Computed properties of Sn2ZnS2Se (Cmc21)

Sn2ZnS2Se was modelled from Cd2HgS2Se (Cmc21) by replacing Hg by Zn, then replacing Cd by Sn.

Method
Structure relaxed by r2SCAN in the program VASP. Also run on that structure: the hybrid HSE06 (VASP). Relaxed separately: PBEsol (VASP).

Computing times, on virtual CPUs of a shared Intel Xeon server
Method | k-points | One run
r2SCAN (VASP) | 4×4×4 | not given
r2SCAN (GPAW) | 4×4×4 | 12 min on 8 CPUs
PBEsol (VASP) | 4×4×4 | not given
GLLB-SC (GPAW) | 4×4×4 | 2.8 min on 2 CPUs
MS0 (VASP) | 4×4×4 | not given
r2SCANh (VASP) | 2×2×2 | not given
HSE06 (VASP) | 2×2×2 | not given
One run is the wall time to compute the 12-atom cell from scratch, at fixed geometry with those k-points, plus any analysis of its bands, orbitals and charges, which differs between methods.

The cell's proportions changed by 46% as it relaxed. A machine-learned potential finds that this structure, once disturbed, distorts and gains at least 6 meV per atom. The formation energy's elemental references include the S8 molecule.

Properties
Property | r2SCAN | HSE06 | PBEsol
Band gap (eV) | 1.22 | 1.58 | 0.59
Formation energy (eV/atom) | −0.509 | n/a | −0.432
Volume per atom (Å³) | 28.22 | n/a | 26.59
Harmonic-mean electron mass (m_e) | 0.757 | n/a | 0.510
Harmonic-mean hole mass (m_e) | 0.63 | n/a | 0.60

In r2SCAN the gap is indirect; the valence edge is mainly S p and Sn s; the conduction edge is mainly Sn p and Sn s.

Stability
At 0 K, the machine-learned potential MACE-MPA-0 finds almost no stiffness against one strain.

Structure
The crystal is orthorhombic (Cmc21). Its primitive cell in POSCAR format:
Sn2ZnS2Se
1.0
5.7709 -4.756 0
5.7709 4.756 0
0 0 6.1688
S Se Sn Zn
4 2 4 2
Direct
0.4396 0.876 0.9068
0.5604 0.124 0.4068
0.124 0.5604 0.9068
0.876 0.4396 0.4068
0.1134 0.8866 0.3963
0.8866 0.1134 0.8963
0.4894 0.8112 0.4917
0.5106 0.1888 0.9917
0.1888 0.5106 0.4917
0.8112 0.4894 0.9917
0.1404 0.8596 0.0008
0.8596 0.1404 0.5008